Relaxed structures: Pb2Cd2S3Te

A uniaxial stress strained Pb2Cd2S3Te along [010]. Positive strain is tensile. Indices refer to the conventional cell of the ordered crystal (Cm). The atoms and the rest of the lattice relaxed, so that the only stress is the imposed one.

Pb2Cd2S3Te (Cm), relaxed in HSE06 (our DFT code):
{"group": "Cm", "cell": {"a": 13.612, "b": 4.038, "c": 7.695, "beta": 95.9}, "sites": [["Cd", "2a", 0.2439, 0.5, 0.2344], ["Cd", "2a", 0.245, 0, 0.6799], ["Pb", "2a", 0.4785, 0.5, 0.9903], ["Pb", "2a", 0.4989, 0, 0.4899], ["S", "2a", 0.1422, 0, 0.3782], ["S", "2a", 0.3726, 0, 0.1866], ["S", "2a", 0.3747, 0.5, 0.6557], ["Te", "2a", 0.1442, 0.5, 0.8851]]}

Pb2Cd2S3Te (Cm), relaxed in LDA (CP2K) (doubtful: it relaxed to a cell whose proportions differ from the given one's by over 8%):
{"group": "Cm", "cell": {"a": 13.366, "b": 4.08, "c": 7.117, "beta": 100.27}, "sites": [["Cd", "2a", 0.2533, 0.5, 0.2685], ["Cd", "2a", 0.2582, 0, 0.7284], ["Pb", "2a", 0.0005, 0.5, 0.4839], ["Pb", "2a", 0.4881, 0.5, 0.0124], ["S", "2a", 0.1292, 0, 0.3716], ["S", "2a", 0.3618, 0.5, 0.6127], ["S", "2a", 0.3666, 0, 0.135], ["Te", "2a", 0.1423, 0.5, 0.8876]]}

Pb2Cd2S3Te (Cm), -0.8% uniaxial strain along [010], relaxed in HSE06 (our DFT code):
{"group": "Cm", "cell": {"a": 13.652, "b": 4.005, "c": 7.721, "beta": 95.88}, "sites": [["Cd", "2a", 0.2434, 0.5, 0.2326], ["Cd", "2a", 0.245, 0, 0.6784], ["Pb", "2a", 0.4784, 0.5, 0.9903], ["Pb", "2a", 0.4988, 0, 0.4903], ["S", "2a", 0.1425, 0, 0.3782], ["S", "2a", 0.3727, 0, 0.1882], ["S", "2a", 0.3751, 0.5, 0.6575], ["Te", "2a", 0.1441, 0.5, 0.8845]]}

Pb2Cd2S3Te (Cm), -0.8% uniaxial strain along [010], relaxed in PBEsol (our DFT code) (doubtful: this method may have relaxed the cell to another structure than the given one):
{"group": "Cm", "cell": {"a": 13.45, "b": 4.042, "c": 7.349, "beta": 98.98}, "sites": [["Cd", "2a", 0.2453, 0, 0.6974], ["Cd", "2a", 0.2552, 0.5, 0.2682], ["Pb", "2a", 0.0013, 0.5, 0.4909], ["Pb", "2a", 0.4827, 0.5, 0.0016], ["S", "2a", 0.1343, 0, 0.3667], ["S", "2a", 0.3634, 0.5, 0.621], ["S", "2a", 0.3707, 0, 0.1609], ["Te", "2a", 0.1471, 0.5, 0.8933]]}

Pb2Cd2S3Te (Cm), -0.8% uniaxial strain along [010], relaxed in r2SCAN (our DFT code) (doubtful: this method may have relaxed the cell to another structure than the given one):
{"group": "Cm", "cell": {"a": 13.59, "b": 4.074, "c": 7.604, "beta": 96.74}, "sites": [["Cd", "2a", 0.2445, 0, 0.6865], ["Cd", "2a", 0.2476, 0.5, 0.2469], ["Pb", "2a", 0.4785, 0.5, 0.9898], ["Pb", "2a", 0.4998, 0, 0.4893], ["S", "2a", 0.1409, 0, 0.3761], ["S", "2a", 0.3714, 0.5, 0.6436], ["S", "2a", 0.3722, 0, 0.1791], ["Te", "2a", 0.145, 0.5, 0.8887]]}

Pb2Cd2S3Te (Cm), -0.8% uniaxial strain along [010], relaxed in LDA (CP2K) (doubtful: it relaxed to a cell whose proportions differ from the given one's by over 8%):
{"group": "Cm", "cell": {"a": 13.403, "b": 4.046, "c": 7.14, "beta": 100.34}, "sites": [["Cd", "2a", 0.2535, 0.5, 0.2685], ["Cd", "2a", 0.2572, 0, 0.7258], ["Pb", "2a", 0.0007, 0.5, 0.4844], ["Pb", "2a", 0.4876, 0.5, 0.0112], ["S", "2a", 0.1296, 0, 0.3709], ["S", "2a", 0.362, 0.5, 0.6137], ["S", "2a", 0.3669, 0, 0.1375], ["Te", "2a", 0.1425, 0.5, 0.8879]]}

Pb2Cd2S3Te (Cm), +0.8% uniaxial strain along [010], relaxed in HSE06 (our DFT code):
{"group": "Cm", "cell": {"a": 13.572, "b": 4.07, "c": 7.672, "beta": 95.88}, "sites": [["Cd", "2a", 0.2444, 0.5, 0.2362], ["Cd", "2a", 0.2448, 0, 0.6811], ["Pb", "2a", 0.4785, 0.5, 0.9898], ["Pb", "2a", 0.4989, 0, 0.4893], ["S", "2a", 0.1422, 0, 0.3784], ["S", "2a", 0.3726, 0, 0.1853], ["S", "2a", 0.3744, 0.5, 0.654], ["Te", "2a", 0.1442, 0.5, 0.8859]]}

Pb2Cd2S3Te (Cm), +0.8% uniaxial strain along [010], relaxed in PBEsol (our DFT code) (doubtful: this method may have relaxed the cell to another structure than the given one):
{"group": "Cm", "cell": {"a": 13.393, "b": 4.107, "c": 7.284, "beta": 99.16}, "sites": [["Cd", "2a", 0.247, 0, 0.7029], ["Cd", "2a", 0.2554, 0.5, 0.2696], ["Pb", "2a", 0.001, 0.5, 0.4892], ["Pb", "2a", 0.484, 0.5, 0.0052], ["S", "2a", 0.133, 0, 0.3678], ["S", "2a", 0.3622, 0.5, 0.6172], ["S", "2a", 0.3702, 0, 0.1544], ["Te", "2a", 0.1471, 0.5, 0.8936]]}

Pb2Cd2S3Te (Cm), +0.8% uniaxial strain along [010], relaxed in r2SCAN (our DFT code) (doubtful: this method may have relaxed the cell to another structure than the given one):
{"group": "Cm", "cell": {"a": 13.603, "b": 4.139, "c": 7.397, "beta": 98.94}, "sites": [["Cd", "2a", 0.2451, 0, 0.6983], ["Cd", "2a", 0.2551, 0.5, 0.2687], ["Pb", "2a", 0.0005, 0.5, 0.4891], ["Pb", "2a", 0.4843, 0.5, 0.0048], ["S", "2a", 0.1325, 0, 0.3679], ["S", "2a", 0.3612, 0.5, 0.616], ["S", "2a", 0.3733, 0, 0.1602], ["Te", "2a", 0.148, 0.5, 0.8951]]}

Pb2Cd2S3Te (Cm), +0.8% uniaxial strain along [010], relaxed in LDA (CP2K) (doubtful: it relaxed to a cell whose proportions differ from the given one's by over 8%):
{"group": "Cm", "cell": {"a": 13.319, "b": 4.112, "c": 7.099, "beta": 100.18}, "sites": [["Cd", "2a", 0.253, 0.5, 0.2689], ["Cd", "2a", 0.2585, 0, 0.7294], ["Pb", "2a", 0.0002, 0.5, 0.4834], ["Pb", "2a", 0.4882, 0.5, 0.0123], ["S", "2a", 0.1294, 0, 0.3726], ["S", "2a", 0.362, 0.5, 0.6123], ["S", "2a", 0.3666, 0, 0.1336], ["Te", "2a", 0.1422, 0.5, 0.8876]]}

Pb2Cd2S3Te (Cm), +1.6% uniaxial strain along [010], relaxed in HSE06 (our DFT code):
{"group": "Cm", "cell": {"a": 13.537, "b": 4.102, "c": 7.639, "beta": 96.01}, "sites": [["Cd", "2a", 0.2445, 0, 0.6829], ["Cd", "2a", 0.2455, 0.5, 0.2397], ["Pb", "2a", 0.4786, 0.5, 0.9895], ["Pb", "2a", 0.499, 0, 0.4887], ["S", "2a", 0.1417, 0, 0.3784], ["S", "2a", 0.3729, 0, 0.1829], ["S", "2a", 0.3733, 0.5, 0.6504], ["Te", "2a", 0.1446, 0.5, 0.8875]]}

Pb2Cd2S3Te (Cm), +1.6% uniaxial strain along [010], relaxed in PBEsol (our DFT code) (doubtful: this method may have relaxed the cell to another structure than the given one):
{"group": "Cm", "cell": {"a": 13.376, "b": 4.14, "c": 7.246, "beta": 99.29}, "sites": [["Cd", "2a", 0.2485, 0, 0.7069], ["Cd", "2a", 0.2553, 0.5, 0.27], ["Pb", "2a", 0.0007, 0.5, 0.488], ["Pb", "2a", 0.4848, 0.5, 0.007], ["S", "2a", 0.1325, 0, 0.369], ["S", "2a", 0.3618, 0.5, 0.6156], ["S", "2a", 0.3696, 0, 0.15], ["Te", "2a", 0.1468, 0.5, 0.8934]]}

Pb2Cd2S3Te (Cm), +1.6% uniaxial strain along [010], relaxed in r2SCAN (our DFT code) (doubtful: this method may have relaxed the cell to another structure than the given one):
{"group": "Cm", "cell": {"a": 13.594, "b": 4.172, "c": 7.362, "beta": 99.08}, "sites": [["Cd", "2a", 0.246, 0, 0.701], ["Cd", "2a", 0.2552, 0.5, 0.2692], ["Pb", "2a", 0.0002, 0.5, 0.4886], ["Pb", "2a", 0.4855, 0.5, 0.0079], ["S", "2a", 0.1313, 0, 0.3682], ["S", "2a", 0.3601, 0.5, 0.6132], ["S", "2a", 0.3734, 0, 0.1566], ["Te", "2a", 0.1483, 0.5, 0.8953]]}

Pb2Cd2S3Te (Cm), +1.6% uniaxial strain along [010], relaxed in LDA (CP2K) (doubtful: it relaxed to a cell whose proportions differ from the given one's by over 8%):
{"group": "Cm", "cell": {"a": 13.283, "b": 4.144, "c": 7.081, "beta": 100.11}, "sites": [["Cd", "2a", 0.253, 0.5, 0.2689], ["Cd", "2a", 0.2589, 0, 0.7308], ["Pb", "2a", 0.0001, 0.5, 0.4829], ["Pb", "2a", 0.4885, 0.5, 0.013], ["S", "2a", 0.129, 0, 0.373], ["S", "2a", 0.3617, 0.5, 0.6116], ["S", "2a", 0.3666, 0, 0.132], ["Te", "2a", 0.1422, 0.5, 0.8878]]}

Pb2Cd2S3Te (Cm), +1.6% uniaxial strain along [010], other dimensions held, relaxed in HSE06 (our DFT code):
{"group": "Cm", "cell": {"a": 13.613, "b": 4.102, "c": 7.695, "beta": 95.87}, "sites": [["Cd", "2a", 0.2443, 0.5, 0.2357], ["Cd", "2a", 0.2448, 0, 0.6813], ["Pb", "2a", 0.4785, 0.5, 0.989], ["Pb", "2a", 0.4987, 0, 0.4884], ["S", "2a", 0.1425, 0, 0.3795], ["S", "2a", 0.3727, 0, 0.1854], ["S", "2a", 0.3743, 0.5, 0.6546], ["Te", "2a", 0.1442, 0.5, 0.8862]]}

Pb2Cd2S3Te (Cm), +1.6% uniaxial strain along [010], other dimensions held, relaxed in PBEsol (our DFT code) (doubtful: this method may have relaxed the cell to another structure than the given one):
{"group": "Cm", "cell": {"a": 13.418, "b": 4.14, "c": 7.318, "beta": 99.05}, "sites": [["Cd", "2a", 0.2459, 0, 0.7008], ["Cd", "2a", 0.2556, 0.5, 0.2697], ["Pb", "2a", 0.0008, 0.5, 0.4892], ["Pb", "2a", 0.4842, 0.5, 0.0059], ["S", "2a", 0.1326, 0, 0.3676], ["S", "2a", 0.3614, 0.5, 0.6159], ["S", "2a", 0.3715, 0, 0.1562], ["Te", "2a", 0.1479, 0.5, 0.8947]]}

Pb2Cd2S3Te (Cm), +1.6% uniaxial strain along [010], other dimensions held, relaxed in r2SCAN (our DFT code) (doubtful: this method may have relaxed the cell to another structure than the given one):
{"group": "Cm", "cell": {"a": 13.607, "b": 4.172, "c": 7.443, "beta": 98.54}, "sites": [["Cd", "2a", 0.2436, 0, 0.695], ["Cd", "2a", 0.2551, 0.5, 0.2686], ["Pb", "2a", 0, 0.5, 0.4892], ["Pb", "2a", 0.4844, 0.5, 0.0053], ["S", "2a", 0.1324, 0, 0.3675], ["S", "2a", 0.3606, 0.5, 0.6148], ["S", "2a", 0.3749, 0, 0.1634], ["Te", "2a", 0.1489, 0.5, 0.8961]]}

Pb2Cd2S3Te (Cm), +1.6% uniaxial strain along [010], other dimensions held, relaxed in LDA (CP2K) (doubtful: it relaxed to a cell whose proportions differ from the given one's by over 8%):
{"group": "Cm", "cell": {"a": 13.364, "b": 4.144, "c": 7.119, "beta": 100.26}, "sites": [["Cd", "2a", 0.2534, 0.5, 0.2687], ["Cd", "2a", 0.258, 0, 0.7288], ["Pb", "2a", 0.0002, 0.5, 0.4828], ["Pb", "2a", 0.4886, 0.5, 0.0136], ["S", "2a", 0.1281, 0, 0.3724], ["S", "2a", 0.3606, 0.5, 0.6108], ["S", "2a", 0.3679, 0, 0.1338], ["Te", "2a", 0.1432, 0.5, 0.889]]}
